Trigonal DyCo12B6 from first principles

The starting structure is Materials Project mp-1106057.

VASP relaxed the atoms and the lattice in PBE, with PBE PAW potentials (B, Co, Dy_3), a 520 eV cutoff, Gaussian smearing of 0.1 eV and 5×5×5 k-points along the computed cell's own vectors. The spins are collinear and spin–orbit coupling is left out, so no moment has an orbital part. An atom's moment is the part within a sphere round it, so the atoms' moments needn't add up to the cell's. In a test, such moments on V to Ni lay typically 0.2 to 0.4 μB from measured ordered moments. In a test, a search of spin orders like the one below ended with antiparallel spins for three in four known antiferromagnets, and with parallel ones for seven in eight ferromagnets.

Computing times, on virtual CPUs of a shared server
Method | k-points | Work | Runs | Total CPU time
PBE (VASP) | 5×5×5 | 1 cell of 19 atoms, relaxed | 4 | 1.8 h
A total includes any relaxation, mostly from another method's geometry, and further runs for band edges, spin states, other properties or references, whose cells and meshes can differ.

The 4f electrons of Dy are frozen in the core, as in Dy³⁺, so no computed moment includes theirs. By Hund's rules the free ion has 10 μB, from spin and orbit together, and a crystal's field can lower that. The PBE formation energy is against the pure elements, each relaxed by the same method, and has no fitted corrections. In a test on known compounds, such values lay typically 0.05 eV per atom from measured enthalpies, and over 0.18 in one case of ten. It doesn't show whether the crystal is stable against other compounds.

The crystal is trigonal (R-3m). Its 19-atom cell in POSCAR format:
DyCo12B6
1.0
4.6892 2.7073 2.465
-4.6892 2.7073 2.465
0 -5.4146 2.465
B Co Dy
6 12 1
Direct
0.3223 0.7674 0.7674
0.7674 0.3223 0.7674
0.7674 0.7674 0.3223
0.6777 0.2326 0.2326
0.2326 0.6777 0.2326
0.2326 0.2326 0.6777
0.8676 0.5 0.1324
0.1324 0.8676 0.5
0.5 0.1324 0.8676
0.8676 0.1324 0.5
0.5 0.8676 0.1324
0.1324 0.5 0.8676
0.8135 0.544 0.544
0.544 0.8135 0.544
0.544 0.544 0.8135
0.1865 0.456 0.456
0.456 0.1865 0.456
0.456 0.456 0.1865
0 0 0

Spin moments in μB, without the 4f electrons of Dy, in the same order of atoms:
PBE: −0.04 −0.04 −0.04 −0.04 −0.04 −0.04 0.35 0.35 0.35 0.35 0.35 0.35 0.90 0.90 0.90 0.90 0.90 0.90 −0.10

Net spin moment of the 19-atom cell, without the 4f electrons of Dy: PBE gives 7.01 μB
Formation energy: PBE gives −0.352 eV/atom
Volume: PBE gives 9.88 Å³ per atom

In PBE the state given has parallel spins, and no gap or one of under 0.1 eV. Its spins started with sizes of 2.5 μB on Co. The crystal was first relaxed from a start with parallel spins, and two other patterns of signs were then tried at that geometry. The first state is the one given. The nearest other had no atom with a moment of 0.1 μB or more, with a net moment of 0.00 μB for this cell, and lay 29 meV per atom of Co above it. An order that wasn't tried may lie lower. The relaxation kept the symmetry of the atoms and their starting spins. Any distortions of under 0.02 Å were then averaged out.